Monoclinic Sn2Ge4Te5S from first principles

This crystal was modelled from SnGe2Se3 (P21/m) by replacing Se by Te, then replacing 16.7% of the Te by S in an ordered pattern.

VASP relaxed the cell in PBEsol, with PBE PAW potentials (S, Ge_d, Sn_d, Te), a 500 eV cutoff, Gaussian smearing of 0.1 eV. That geometry also served for the hybrid HSE06 (VASP) and r2SCAN (VASP). A copy was also relaxed with the machine-learned potential MACE-MPA-0.

Computing times, on virtual CPUs of a shared Intel Xeon server
Method | k-points | One run
PBEsol (VASP) | 5×8×3 | 3.5 min on 4 CPUs
r2SCAN (VASP) | 5×8×3 | 5.4 min on 6 CPUs
TM (VASP) | 5×8×3 | 36 min on 6 CPUs
HSE06 (VASP) | 3×5×2 | 17 min on 16 CPUs
MACE-MPA-0 | n/a | under 1 s on 1 CPU
One run is the wall time to compute the 12-atom cell from scratch, at fixed geometry with those k-points, plus any analysis of its bands, orbitals and charges, which differs between methods.

Spin-orbit coupling is left out of the properties listed below, though the crystal holds Te. The formation energy's elemental references include the S8 molecule.

The crystal is monoclinic, Pm (No. 6), with a = 6.265 Å, b = 4.070 Å, c = 12.907 Å, β = 97.1°. Its sites are Ge 1b (0.489, 1/2, 0.9246), 1a (0.470, 0, 0.0801), 1b (0.809, 1/2, 0.5942), 1a (0.138, 0, 0.4174); S 1b (0.110, 1/2, 0.8797); Te 1a (0.911, 0, 0.0852), 1b (0.257, 1/2, 0.5579), 1a (0.712, 0, 0.4519), 1b (0.454, 1/2, 0.2244), 1a (0.578, 0, 0.7898); Sn 1b (0.986, 1/2, 0.2457), 1a (0.085, 0, 0.7490).

Property | Method and value
Band gap (eV) | PBEsol gives 0.12, HSE06 gives 0.39, r2SCAN gives 0.22
Formation energy (eV/atom) | PBEsol gives −0.128, MACE-MPA-0 gives −0.161
Volume per atom (Å³) | PBEsol gives 27.22, MACE-MPA-0 gives 30.64
Bulk modulus (GPa) | MACE-MPA-0 gives 16

At 0 K, MACE-MPA-0 finds no imaginary vibration in a supercell of 48 atoms.